Relaxed structures: In2AlGaO6

Biaxial strain was applied to In2AlGaO6 in the (001) plane. Positive strain is tensile. Indices refer to the conventional cell of the ordered crystal (Cm). The atoms and the rest of the lattice relaxed, so that the only stress is the imposed one.

In2AlGaO6 (Cm), -0.75% biaxial strain in the (001) plane, relaxed in PBEsol (VASP):
{"group": "Cm", "cell": {"a": 12.831, "b": 3.178, "c": 6.0, "beta": 101.35}, "sites": [["Al", "2a", 0.4095, 0.5, 0.2074], ["Ga", "2a", 0.0901, 0, 0.7954], ["In", "2a", 0.1522, 0.5, 0.3124], ["In", "2a", 0.3459, 0, 0.6891], ["O", "2a", 0.0156, 0.5, 0.7441], ["O", "2a", 0.1613, 0, 0.0893], ["O", "2a", 0.1714, 0, 0.5695], ["O", "2a", 0.3308, 0.5, 0.4255], ["O", "2a", 0.3442, 0.5, 0.9195], ["O", "2a", 0.4789, 0, 0.2478]]}

In2AlGaO6 (Cm), +0.75% biaxial strain in the (001) plane, relaxed in PBEsol (VASP):
{"group": "Cm", "cell": {"a": 13.025, "b": 3.226, "c": 5.944, "beta": 101.57}, "sites": [["Al", "2a", 0.4113, 0.5, 0.2099], ["Ga", "2a", 0.0881, 0, 0.7922], ["In", "2a", 0.1517, 0.5, 0.3127], ["In", "2a", 0.3466, 0, 0.6886], ["O", "2a", 0.0157, 0.5, 0.743], ["O", "2a", 0.1582, 0, 0.09], ["O", "2a", 0.172, 0, 0.5705], ["O", "2a", 0.3306, 0.5, 0.4247], ["O", "2a", 0.3469, 0.5, 0.9185], ["O", "2a", 0.4787, 0, 0.2499]]}

In2AlGaO6 (Cm), +1.5% biaxial strain in the (001) plane, relaxed in PBEsol (VASP):
{"group": "Cm", "cell": {"a": 13.122, "b": 3.25, "c": 5.92, "beta": 101.7}, "sites": [["Al", "2a", 0.412, 0.5, 0.2106], ["Ga", "2a", 0.0874, 0, 0.7911], ["In", "2a", 0.1513, 0.5, 0.3133], ["In", "2a", 0.3471, 0, 0.6878], ["O", "2a", 0.0159, 0.5, 0.7427], ["O", "2a", 0.1567, 0, 0.091], ["O", "2a", 0.1723, 0, 0.5714], ["O", "2a", 0.3305, 0.5, 0.4239], ["O", "2a", 0.3484, 0.5, 0.9174], ["O", "2a", 0.4785, 0, 0.2508]]}

In2AlGaO6 (Cm), +1.5% biaxial strain in the (001) plane, other dimensions held, relaxed in PBEsol (VASP):
{"group": "Cm", "cell": {"a": 13.122, "b": 3.25, "c": 5.975, "beta": 101.61}, "sites": [["Al", "2a", 0.4113, 0.5, 0.2089], ["Ga", "2a", 0.0882, 0, 0.7929], ["In", "2a", 0.1509, 0.5, 0.3147], ["In", "2a", 0.3475, 0, 0.6868], ["O", "2a", 0.0166, 0.5, 0.7424], ["O", "2a", 0.1555, 0, 0.0922], ["O", "2a", 0.1725, 0, 0.5722], ["O", "2a", 0.3303, 0.5, 0.4231], ["O", "2a", 0.3492, 0.5, 0.9164], ["O", "2a", 0.4779, 0, 0.2504]]}
